Computed properties of RhPtCuAl (F-43m)

This crystal was modelled from NiAgCuAl (F-43m; itself made from Cu3Al by substitution) by replacing Ni by Rh, then replacing Ag by Pt.

The geometry is from PBEsol (GPAW, 550 eV cutoff) under symmetry constraints. Single-point runs followed with r2SCAN (VASP). Values from the machine-learned potential MACE-MPA-0 and LDA (VASP) follow a separate relaxation.

Computing times, on virtual CPUs of a shared server
Method | k-points | One run
PBEsol (GPAW) | 10×10×10 | 1.8 min on 2 CPUs
LDA (VASP) | 10×10×10 | not given
r2SCAN (VASP) | 10×10×10 | not given
MACE-MPA-0 | n/a | under 1 s on 1 CPU
One run is the wall time to compute the 4-atom cell from scratch, at fixed geometry with those k-points, plus any analysis of its bands, orbitals and charges, which differs between methods.

A machine-learned potential finds that this structure, once disturbed, distorts and gains at least 109 meV per atom. The density of states is a broadened average over interpolated bands, and can be 20% or more from the value at the Fermi level itself. The Fermi velocity is from interpolated bands, which at times puts it 10 to 20% too low.

The crystal is cubic (F-43m). Its primitive cell in POSCAR format:
RhPtCuAl
1.0
0 3.0208 3.0208
3.0208 0 3.0208
3.0208 3.0208 0
Al Rh Cu Pt
1 1 1 1
Direct
0 0 0
0.75 0.75 0.75
0.25 0.25 0.25
0.5 0.5 0.5

At 0 K, MACE-MPA-0 finds it unstable against strain.

Method | Formation energy (eV/atom) | Volume per atom (Å³) | Density of states at E_F (states/eV per atom) | Mean Fermi velocity (10⁵ m/s)
PBEsol | −0.342 | 13.78 | 0.69 | 4.0
MACE-MPA-0 | −0.359 | 14.38 | n/a | n/a
r2SCAN | n/a | n/a | 0.62 | 4.3
LDA | −0.350 | 13.43 | 0.69 | 4.0

It has no band gap in PBEsol, and the states at the Fermi level are mainly Rh d and Pt d.